Relaxed structures: Cd3HgSTe3

In Cd3HgSTe3, one Te atom in 12 (site 2 of 3) was replaced by As, Sb or I. All runs used one cell of 32 atoms, in which the atoms and the lattice relaxed.

Cd3HgSTe3 (Pm), relaxed in SCAN (VASP):
{"group": "Pm", "cell": {"a": 7.374, "b": 4.51, "c": 7.766, "beta": 90.37}, "sites": [["Cd", "1a", 0.0119, 0, 0.3377], ["Cd", "1b", 0.5154, 0.5, 0.1419], ["Cd", "1b", 0.964, 0.5, 0.8364], ["Hg", "1a", 0.5011, 0, 0.6749], ["S", "1b", 0.6206, 0.5, 0.8298], ["Te", "1a", 0.1237, 0, 0.6812], ["Te", "1a", 0.6303, 0, 0.3364], ["Te", "1b", 0.1329, 0.5, 0.1618]]}

Cd3HgSTe3 (Pm), relaxed in PBE (CP2K):
{"group": "Pm", "cell": {"a": 7.502, "b": 4.573, "c": 7.928, "beta": 90.12}, "sites": [["Cd", "1a", 0.0096, 0, 0.3361], ["Cd", "1b", 0.5139, 0.5, 0.1432], ["Cd", "1b", 0.9655, 0.5, 0.8352], ["Hg", "1a", 0.5071, 0, 0.6826], ["S", "1b", 0.6214, 0.5, 0.8323], ["Te", "1a", 0.1216, 0, 0.6774], ["Te", "1a", 0.629, 0, 0.3342], ["Te", "1b", 0.1318, 0.5, 0.159]]}

As substituting for Te (site 2 of 3) in Cd3HgSTe3 (Pm), 1 in 12, relaxed in PBEsol (VASP):
32
Lattice="-7.3254 0 7.7165 7.368 0 7.7567 7.3467 8.8079 0.0201" pbc="T T T"
S 4.568 6.611 1.314
Te 0.92 -0.001 2.528
Hg 3.737 4.403 2.467
Cd 7.406 4.417 5.138
Te 4.687 8.803 5.141
Te 4.621 0.041 5.155
Cd 0.152 0.19 5.204
Cd 0.152 4.214 5.204
Te 4.621 4.363 5.155
Te 0.986 6.568 6.501
Te 8.333 6.644 6.521
Cd -3.55 2.202 6.614
As 0.998 2.202 6.555
Cd 3.791 6.602 6.636
Cd 3.566 2.202 6.684
Cd 11.138 6.61 6.657
Cd -0.218 2.202 8.813
S -2.749 2.202 9.022
S 4.587 2.202 9.038
Cd 7.105 2.202 9.036
Cd -0.231 6.6 9.017
Cd 7.116 6.612 9.037
S 4.589 6.601 9.05
Hg -3.588 0.001 10.184
Te 0.934 0.037 10.223
Hg 3.745 0.018 10.223
Te 0.934 4.367 10.223
Hg 3.745 4.386 10.223
Te 8.288 4.405 10.285
Te 4.708 4.408 12.877
Cd 7.427 8.795 12.875
Te 1.017 2.202 14.253

As substituting for Te (site 2 of 3) in Cd3HgSTe3 (Pm), 1 in 12, relaxed in PBE (CP2K):
32
Lattice="-7.4892 0 7.8859 7.5207 0 7.9156 7.505 9.0298 0.0148" pbc="T T T"
S 4.679 6.777 1.326
Hg 3.819 4.512 2.513
Te 0.928 0.006 2.588
Te -2.728 0 5.246
Cd 7.555 4.528 5.247
Te 4.715 0.035 5.271
Cd 0.142 0.188 5.324
Cd 0.142 4.327 5.324
Te 4.715 4.48 5.271
Te 1 6.737 6.635
Te 8.505 6.808 6.65
As 1.013 2.257 6.684
Cd -3.644 2.257 6.754
Cd 3.637 2.257 6.811
Cd 3.865 6.77 6.77
Cd 11.37 6.774 6.785
Cd -0.206 2.257 9.004
S -2.8 2.257 9.2
S 4.686 2.257 9.215
Cd 7.259 2.257 9.218
Cd -0.227 6.773 9.209
S 4.695 6.768 9.227
Cd 7.278 6.772 9.224
Hg -3.671 0.003 10.399
Te 0.937 0.03 10.444
Hg 3.819 0.018 10.437
Te 0.937 4.485 10.444
Hg 3.819 4.497 10.437
Te 8.449 4.509 10.503
Cd 7.571 9.016 13.148
Te 4.793 4.515 13.162
Te 1.017 2.257 14.546

Sb substituting for Te (site 2 of 3) in Cd3HgSTe3 (Pm), 1 in 12, spin-polarized, relaxed in PBEsol (VASP):
32
Lattice="-7.3756 0 7.7041 7.4078 0 7.7341 7.3917 8.903 0.015" pbc="T T T"
S 4.592 6.684 1.319
Hg 3.757 4.478 2.481
Te 8.318 8.884 2.512
Te 4.695 0.015 5.148
Cd 0.045 0.073 5.136
Cd 0.045 4.379 5.136
Te 4.695 4.436 5.148
Cd 7.486 4.462 5.115
Te 4.64 8.894 5.137
Sb 1.021 2.226 6.534
Te 0.995 6.645 6.481
Te 8.387 6.71 6.496
Cd -3.575 2.226 6.622
Cd 3.811 6.656 6.624
Cd 11.203 6.698 6.639
Cd 3.752 2.226 6.656
Cd -0.32 2.226 8.931
S 4.661 2.226 9.044
Cd 7.185 2.226 9.019
Cd -0.255 6.668 8.99
S 4.609 6.67 9.038
Cd 7.137 6.687 9.005
S -2.834 2.226 9.051
Te 0.945 0.021 10.171
Hg 3.778 0.027 10.16
Te 0.945 4.431 10.171
Hg 3.778 4.425 10.16
Te 8.334 4.47 10.231
Hg 3.773 8.876 10.2
Cd 7.503 8.893 12.834
Te 4.656 4.461 12.856
Te 1.021 2.226 14.204

Sb substituting for Te (site 2 of 3) in Cd3HgSTe3 (Pm), 1 in 12, spin-polarized, relaxed in PBE (CP2K) (doubtful):
32
Lattice="-7.5347 0 7.9242 7.5573 0 7.9453 7.546 9.0774 0.0105" pbc="T T T"
S 4.701 6.817 1.328
Hg 3.839 4.558 2.542
Te 8.483 9.059 2.576
Te 4.785 0.012 5.287
Cd 0.035 0.077 5.254
Cd 0.035 4.462 5.254
Te 4.785 4.527 5.287
Cd 7.631 4.56 5.282
Te 4.731 9.071 5.277
Sb 1.028 2.269 6.718
Te 1.01 6.755 6.673
Te 8.556 6.861 6.683
Cd -3.66 2.269 6.807
Cd 3.821 2.269 6.833
Cd 3.887 6.789 6.802
Cd 11.432 6.828 6.812
Cd -0.294 2.269 9.186
Cd -0.25 6.79 9.239
Cd 7.296 6.826 9.249
S -2.874 2.269 9.278
S 4.757 2.269 9.275
Cd 7.335 2.269 9.261
S 4.712 6.8 9.263
Hg 3.838 0.025 10.443
Hg 3.838 4.514 10.443
Te 0.941 0.016 10.502
Te 0.941 4.523 10.502
Te 8.495 4.557 10.511
Hg 3.851 9.058 10.477
Te 4.742 4.545 13.212
Cd 7.643 9.056 13.217
Te 1.027 2.269 14.61

I substituting for Te (site 2 of 3) in Cd3HgSTe3 (Pm), 1 in 12, relaxed in PBEsol (VASP):
32
Lattice="-7.3604 0 7.7557 7.3397 0 7.736 7.3501 9.0641 -0.0099" pbc="T T T"
S 4.554 6.798 1.33
Hg 3.767 4.529 2.369
Te 0.905 0.02 2.491
Cd 7.401 4.536 5.124
Te 4.584 4.562 5.136
Cd -0.03 4.697 5.079
Cd 7.32 8.899 5.069
Te 11.934 9.034 5.126
Te -2.797 0.011 5.177
I 0.973 2.266 6.491
Te 0.971 6.817 6.535
Te 8.321 6.779 6.525
Cd 4.069 2.266 6.617
Cd 11.152 6.797 6.643
Cd -3.596 2.266 6.655
Cd 3.802 6.799 6.653
Cd 7.057 2.266 9.034
Cd -0.283 6.824 9.05
Cd 7.067 6.772 9.04
S -2.813 2.266 9.068
S 4.523 2.266 9.084
S 4.544 6.798 9.076
Cd -0.314 2.266 9.233
Hg -3.593 0.003 10.125
Hg 3.757 4.549 10.145
Hg 11.107 9.047 10.135
Te 8.244 4.512 10.227
Te 0.893 4.556 10.219
Te 8.244 9.04 10.209
Te 4.543 4.521 12.913
Cd 7.391 9.06 12.87
Te 0.92 2.266 14.252

I substituting for Te (site 2 of 3) in Cd3HgSTe3 (Pm), 1 in 12, relaxed in SCAN (VASP):
32
Lattice="-7.4001 0 7.7756 7.4008 0 7.7762 7.4004 9.113 0.0003" pbc="T T T"
S 4.587 6.851 1.348
Hg 3.774 4.556 2.415
Te 0.926 0.015 2.482
Cd -0.046 4.736 5.061
Cd 7.354 8.933 5.062
Te 4.642 4.578 5.155
Cd 7.476 4.576 5.158
Te 4.585 9.112 5.196
Te 12.042 9.092 5.155
I 0.983 2.278 6.501
Te 0.992 6.832 6.545
Te 8.392 6.838 6.545
Cd -3.605 2.278 6.684
Cd 4.123 2.278 6.652
Cd 3.84 6.807 6.699
Cd 11.24 6.863 6.699
S -2.808 2.278 9.103
S 4.585 2.278 9.125
Cd 7.132 2.278 9.068
S 4.587 6.818 9.123
Cd 7.115 6.801 9.062
Cd -0.285 6.868 9.061
Cd -0.303 2.278 9.31
Hg -3.626 0 10.19
Hg 3.764 4.561 10.237
Hg 11.164 9.109 10.237
Te 8.327 4.541 10.258
Te 0.921 4.591 10.253
Te 8.322 9.079 10.253
Cd 7.476 9.093 12.933
Te 4.585 4.558 12.972
Te 0.957 2.278 14.29

I substituting for Te (site 2 of 3) in Cd3HgSTe3 (Pm), 1 in 12, relaxed in PBE (CP2K):
32
Lattice="-7.5324 0 7.9406 7.5137 0 7.9228 7.523 9.2593 -0.0089" pbc="T T T"
S 4.671 6.96 1.338
Hg 3.851 4.638 2.436
Te 0.913 0.009 2.556
Cd -0.05 4.822 5.187
Cd 7.473 9.067 5.178
Te -2.866 0 5.303
Cd 7.585 4.627 5.27
Te 4.712 4.652 5.27
Te 12.235 9.237 5.261
I 0.982 2.315 6.641
Te 8.515 6.931 6.679
Te 0.992 6.958 6.688
Cd -3.658 2.315 6.809
Cd 4.168 2.315 6.773
Cd 3.882 6.929 6.805
Cd 11.405 6.96 6.796
Cd 7.241 6.924 9.248
S -2.871 2.315 9.276
S 4.661 2.315 9.278
Cd 7.253 2.315 9.254
S 4.662 6.929 9.27
Cd -0.282 6.965 9.257
Cd -0.326 2.315 9.476
Hg 3.83 4.639 10.389
Hg 11.354 9.249 10.38
Hg 3.841 9.251 10.367
Te 8.426 4.621 10.478
Te 0.9 4.652 10.485
Te 8.423 9.237 10.476
Cd 0.052 0.002 13.211
Te 4.648 4.629 13.226
Te 0.967 2.315 14.603
